Computed properties of OsGaTl (I4mm)

OsGaTl was modelled from OsGaAl (I4mm) by replacing Al by Tl.

How was it computed?
VASP relaxed the cell in r2SCAN, with PBE PAW potentials (Ga_d, Os, Tl_d), a 450 eV cutoff, Gaussian smearing of 0.1 eV. A copy was also relaxed with PBEsol (Quantum ESPRESSO) and the machine-learned potential PET-OMat-S.

Computing times, on virtual CPUs of a shared Intel Xeon server
Method | k-points | One run
r2SCAN (VASP) | 12×12×12 | not given
r2SCAN (GPAW) | 12×12×12 | 2.6 min on 6 CPUs
PBEsol (Quantum ESPRESSO) | 12×12×12 | not given
SCAN (GPAW) | 12×12×12 | 7.6 min on 2 CPUs
HSE06 (VASP) | 7×7×7 | not given
MN12-SX (VASP) | 7×7×7 | not given
PET-OMat-S | n/a | under 1 s on 1 CPU
One run is the wall time to compute the 3-atom cell from scratch, at fixed geometry with those k-points, plus any analysis of its bands, orbitals and charges, which differs between methods.

The Fermi velocity is from interpolated bands, which at times puts it 10 to 20% too low. The density of states is a broadened average over interpolated bands, and can be 20% or more from the value at the Fermi level itself.

What does the calculation predict?
Property | Method and value
Formation energy (eV/atom) | r2SCAN gives 0.449, PBEsol gives 0.451, PET-OMat-S gives 0.461
Volume per atom (Å³) | r2SCAN gives 17.90, PBEsol gives 17.34, PET-OMat-S gives 18.45
Bulk modulus (GPa) | PBEsol gives 110, PET-OMat-S gives 84
Density of states at E_F (states/eV per atom) | r2SCAN gives 0.20, PBEsol gives 0.22
Shear modulus (GPa) | PBEsol gives 56, PET-OMat-S gives 39
Debye temperature from elasticity (K) | PBEsol gives 250, PET-OMat-S gives 211
Highest phonon at Γ (cm⁻¹) | PBEsol gives 211, PET-OMat-S gives 206
Mean Fermi velocity (10⁵ m/s) | r2SCAN gives 4.9, PBEsol gives 4.9

It has no band gap in r2SCAN, and the states at the Fermi level are mainly Os d.

What is known of its stability?
At 0 K, PBEsol finds no imaginary vibration at the zone centre. In r2SCAN it is unstable against its elements.

Where are the atoms?
The crystal is tetragonal (I4mm). Its primitive cell in extended XYZ format, in Å:
3
Lattice="-3.3061 0 0 0 3.3061 0 1.6531 -1.6531 -4.9141" pbc="T T T"
Tl 0 0 -3.322
Ga -1.653 1.653 -1.302
Os 0 0 -0.352